Crystal record: Nb3SnGe5 (C2)

Nb3SnGe5 was built from VGe2 (P6222) by replacing 16.7% of the Ge by Sn in an ordered pattern, then replacing V by Nb.

r2SCAN: meta-GGA DFT (our DFT code), gave the structure
HSE06: hybrid DFT (our DFT code), relaxed for itself
PBEsol: plane-wave DFT (our DFT code), relaxed for itself
HISS+SOC: hybrid DFT (our DFT code), at the r2SCAN geometry

Computing times, on virtual CPUs of a shared AMD EPYC server
Method | k-points | One run
r2SCAN (our DFT code) | 7×7×5 | 2.5 min on 1 CPU
r2SCAN (GPAW) | 7×7×5 | not given
PBEsol (our DFT code) | 7×7×5 | 88 s on 1 CPU
HISS+SOC (our DFT code) | 7×7×5 | 7.9 min on 16 CPUs
HSE06 (our DFT code) | 7×7×5 | 92 s on 8 CPUs
PBEsol+DMFT (w2dynamics) | 8×8×6 | not given
One run is the wall time to compute the 9-atom cell from scratch, at fixed geometry with those k-points, plus any analysis of its bands, orbitals and charges, which differs between methods. DMFT's k-points and times are for primitive cells, which can have fewer atoms, and one run covers its bands and all the iterations of its loop.

HSE06 tends to make a metal's bands too wide and its moments too large, so a GGA is often nearer to measurement. HISS+SOC tends to make a metal's bands too wide and its moments too large, so a GGA is often nearer to measurement. HISS is a doubly range-separated hybrid on PBE, with exact exchange only at middle range. The density of states is a broadened average over interpolated bands, and can be 20% or more from the value at the Fermi level itself.

Monoclinic, C2 (No. 5), with a = 5.054 Å, b = 8.775 Å, c = 6.884 Å, β = 90.4°
Nb 2a (0, 0.498, 0), 4c (0.242, 0.247, 0.344)
Sn 2a (0, 0.834, 0)
Ge 4c (0.250, 0.423, 0.660), 4c (0.246, 0.081, 0.670), 2a (0, 0.166, 0)

At 0 K, the machine-learned potential MACE-MPA-0 finds no imaginary vibration in a supercell of 72 atoms.

Formation energy (eV/atom): r2SCAN gives −0.258, HSE06 gives −0.334, PBEsol gives −0.374
Volume per atom (Å³): r2SCAN gives 16.96, HSE06 gives 16.75, PBEsol gives 16.64
Density of states at E_F (states/eV per atom): r2SCAN gives 0.40, HSE06 gives 0.34, PBEsol gives 0.43, HISS+SOC gives 0.33

It has no band gap in r2SCAN, and the states at the Fermi level are mainly Nb d. It has none in HISS+SOC or HSE06 either. Dynamical mean-field theory (PBEsol+DMFT in w2dynamics; U = 3 eV and J = 0.48 eV on Nb d) describes the paramagnet at 600 K. Such results depend on U and J. The paramagnet is a Fermi liquid. It has a mass enhancement of 1.1 and no large unscreened d moment.